Computed properties of WPdSi (I4mm)

This crystal was modelled from WGeSi (I4mm; itself made from WSi2 by substitution) by replacing Ge by Pd.

The geometry is from PBE (Quantum ESPRESSO, 50 Ry cutoff) under symmetry constraints. Single-point runs followed with RPBE+SOC (GPAW). Values from the machine-learned potential PET-OMat-S follow a separate relaxation.

Computing times, on virtual CPUs of a shared server
Method | k-points | One run
PBE (Quantum ESPRESSO) | 12×12×12 | 2.5 min on 1 CPU
RPBE+SOC (GPAW) | 12×12×12 | not given
revTPSS (VASP) | 12×12×12 | not given
PET-OMat-S | n/a | under 1 s on 1 CPU
One run is the wall time to compute the 3-atom cell from scratch, at fixed geometry with those k-points, plus any analysis of its bands, orbitals and charges, which differs between methods.

The cell's proportions changed by 40% as it relaxed. A machine-learned potential finds that this structure, once disturbed, distorts and gains at least 78 meV per atom. The density of states is a broadened average over interpolated bands, and can be 20% or more from the value at the Fermi level itself. The Fermi velocity is from interpolated bands, which at times puts it 10 to 20% too low.

data_WPdSi
_symmetry_space_group_name_H-M 'I4mm'
_symmetry_Int_Tables_number 107
_cell_length_a 2.932
_cell_length_b 2.932
_cell_length_c 10.114
_cell_angle_alpha 90
_cell_angle_beta 90
_cell_angle_gamma 90
loop_
_atom_site_label
_atom_site_fract_x
_atom_site_fract_y
_atom_site_fract_z
Si1 0 0 0.67
Pd1 0 0 0.3161
W1 0 0 0.0139

At 0 K, PET-OMat-S finds it unstable against strain.

Property | Method and value
Formation energy (eV/atom) | PBE gives 0.004, PET-OMat-S gives −0.015
Volume per atom (Å³) | PBE gives 14.49, PET-OMat-S gives 14.46
Density of states at E_F (states/eV per atom) | PBE gives 0.92, RPBE+SOC gives 0.82
Mean Fermi velocity (10⁵ m/s) | PBE gives 3.2, RPBE+SOC gives 3.1

It has no band gap in PBE, and the states at the Fermi level are mainly W d.